Relaxed structures: GeBi2Te4

A uniaxial stress strained a sheet of GeBi2Te4 along a shortest lattice vector. Positive strain is tensile. The atoms and the rest of the lattice relaxed, so that the only stress is the imposed one.

A sheet of GeBi2Te4, -1% uniaxial strain along a shortest lattice vector, relaxed in PBEsol (GPAW):
7
Lattice="4.2391 0 0 -2.1195 3.7167 0 0 0 24.0325" pbc="T T F"
Te 0 0.032 6.529
Bi 0 2.501 8.282
Te 2.12 1.248 10.375
Ge 0 0 12.016
Te 0 2.469 13.658
Bi 2.12 1.216 15.75
Te 2.12 3.684 17.503

A sheet of GeBi2Te4, +1% uniaxial strain along a shortest lattice vector, relaxed in PBEsol (GPAW):
7
Lattice="4.3247 0 0 -2.1624 3.6997 0 0 0 24.0325" pbc="T T F"
Te 2.162 3.668 6.57
Bi 0 2.444 8.308
Te 2.162 1.225 10.385
Ge 0 0 12.016
Te 0 2.475 13.647
Bi 2.162 1.256 15.725
Te 0 0.032 17.462

A sheet of GeBi2Te4, +2% uniaxial strain along a shortest lattice vector, relaxed in PBEsol (GPAW):
7
Lattice="4.3675 0 0 -2.1838 3.6911 0 0 0 24.0325" pbc="T T F"
Te 2.184 3.627 6.59
Bi 0 2.416 8.32
Te 2.184 1.213 10.39
Ge 0 0 12.016
Te 0 2.478 13.642
Bi 2.184 1.275 15.712
Te 0 0.064 17.442

A sheet of GeBi2Te4, +2% uniaxial strain along a shortest lattice vector, other dimensions held, relaxed in PBEsol (GPAW):
7
Lattice="4.3675 0 0 -2.1838 3.7082 0 0 0 24.0325" pbc="T T F"
Te 2.184 3.657 6.603
Bi 0 2.436 8.328
Te 2.184 1.222 10.393
Ge 0 0 12.016
Te 0 2.486 13.639
Bi 2.184 1.272 15.704
Te 0 0.051 17.43
